Relaxed structures: FeGa3

Biaxial strain was applied to FeGa3 in the (001) plane. Positive strain is tensile. The atoms and the rest of the lattice relaxed, so that the only stress is the imposed one.

FeGa3 (P42/mnm), -1% biaxial strain in the (001) plane, relaxed in r2SCAN (VASP):
{"group": "P4_2/mnm", "cell": {"a": 6.125, "c": 6.552}, "sites": [["Fe", "4f", 0.1569, 0.8431, 0.5], ["Ga", "4c", 0, 0.5, 0], ["Ga", "8j", 0.156, 0.156, 0.2638]]}

FeGa3 (P42/mnm), -1% biaxial strain in the (001) plane, relaxed in PBE (GPAW):
{"group": "P4_2/mnm", "cell": {"a": 6.218, "c": 6.647}, "sites": [["Fe", "4f", 0.1564, 0.8436, 0.5], ["Ga", "4c", 0, 0.5, 0], ["Ga", "8j", 0.1568, 0.1568, 0.2631]]}

FeGa3 (P42/mnm), +1% biaxial strain in the (001) plane, relaxed in r2SCAN (VASP):
{"group": "P4_2/mnm", "cell": {"a": 6.248, "c": 6.42}, "sites": [["Fe", "4f", 0.157, 0.843, 0.5], ["Ga", "4c", 0, 0.5, 0], ["Ga", "8j", 0.1544, 0.1544, 0.2633]]}

FeGa3 (P42/mnm), +1% biaxial strain in the (001) plane, relaxed in PBE (GPAW):
{"group": "P4_2/mnm", "cell": {"a": 6.344, "c": 6.514}, "sites": [["Fe", "4f", 0.1566, 0.8434, 0.5], ["Ga", "4c", 0, 0.5, 0], ["Ga", "8j", 0.1551, 0.1551, 0.2626]]}

FeGa3 (P42/mnm), +2% biaxial strain in the (001) plane, relaxed in r2SCAN (VASP):
{"group": "P4_2/mnm", "cell": {"a": 6.31, "c": 6.355}, "sites": [["Fe", "4f", 0.1572, 0.8428, 0.5], ["Ga", "4c", 0, 0.5, 0], ["Ga", "8j", 0.1534, 0.1534, 0.263]]}

FeGa3 (P42/mnm), +2% biaxial strain in the (001) plane, relaxed in PBE (GPAW):
{"group": "P4_2/mnm", "cell": {"a": 6.407, "c": 6.447}, "sites": [["Fe", "4f", 0.1566, 0.8434, 0.5], ["Ga", "4c", 0, 0.5, 0], ["Ga", "8j", 0.1543, 0.1543, 0.2623]]}

FeGa3 (P42/mnm), +2% biaxial strain in the (001) plane, other dimensions held, relaxed in r2SCAN (VASP):
{"group": "P4_2/mnm", "cell": {"a": 6.31, "c": 6.488}, "sites": [["Fe", "4f", 0.1577, 0.8423, 0.5], ["Ga", "4c", 0, 0.5, 0], ["Ga", "8j", 0.1541, 0.1541, 0.264]]}

FeGa3 (P42/mnm), +2% biaxial strain in the (001) plane, other dimensions held, relaxed in PBE (GPAW):
{"group": "P4_2/mnm", "cell": {"a": 6.407, "c": 6.581}, "sites": [["Fe", "4f", 0.1572, 0.8428, 0.5], ["Ga", "4c", 0, 0.5, 0], ["Ga", "8j", 0.155, 0.155, 0.2633]]}
